Relaxed structures: TiPdSi2

Films of TiPdSi2 with (010) faces were cut to different thicknesses. Each has the bulk's composition, and bare surfaces. Indices refer to the conventional cell of the ordered crystal (P21/m). The in-plane lattice was held at the bulk's, and all atoms relaxed.

TiPdSi2 (P21/m), relaxed in PBE (VASP):
{"group": "P2_1/m", "cell": {"a": 4.91, "b": 3.539, "c": 6.998, "beta": 93.7}, "sites": [["Pd", "2e", 0.1195, 0.75, 0.167], ["Si", "2e", 0.1337, 0.25, 0.4364], ["Si", "2e", 0.3529, 0.25, 0.9579], ["Ti", "2e", 0.3778, 0.75, 0.681]]}

The (010) surface of TiPdSi2 (P21/m), 3.5 Å film, relaxed in PBE (VASP):
8
Lattice="6.9987 -0.0024 0 -0.3147 4.8996 0 0 0 14.7706" pbc="T T F"
Si 3.301 0.589 6.296
Si 6.792 1.719 6.484
Ti 2.063 2.969 6.638
Pd 5.29 4.553 6.882
Pd 1.394 0.344 7.888
Ti 4.621 1.928 8.133
Si -0.108 3.178 8.287
Si 3.383 4.308 8.474

The (010) surface of TiPdSi2 (P21/m), 5.3 Å film, relaxed in PBE (VASP):
12
Lattice="6.9987 -0.0024 0 -0.3147 4.8996 0 0 0 16.5413" pbc="T T F"
Si 3.184 0.576 6.213
Pd 5.177 4.467 6.606
Ti 2.071 2.901 6.708
Si 6.82 1.592 6.849
Pd 1.636 0.512 8.271
Ti 4.505 1.901 8.271
Si 6.768 3.544 8.271
Si 3.518 4.298 8.271
Si 6.82 1.592 9.693
Ti 2.071 2.901 9.834
Pd 5.177 4.467 9.936
Si 3.184 0.576 10.328

The (010) surface of TiPdSi2 (P21/m), 7.1 Å film, relaxed in PBE (VASP):
16
Lattice="6.9987 -0.0024 0 -0.3147 4.8996 0 0 0 18.312" pbc="T T F"
Si 3.087 0.591 6.343
Si 6.779 1.748 6.435
Ti 2.037 2.978 6.577
Pd 5.53 4.45 6.917
Ti 4.608 1.864 8.228
Si 3.537 4.238 8.218
Pd 1.359 0.569 8.3
Si 0.091 3.188 8.286
Si 6.593 1.709 10.025
Pd 5.325 4.328 10.011
Si 3.147 0.659 10.094
Ti 2.076 3.033 10.083
Pd 1.154 0.447 11.395
Ti 4.647 1.919 11.735
Si -0.094 3.15 11.877
Si 3.597 4.307 11.969
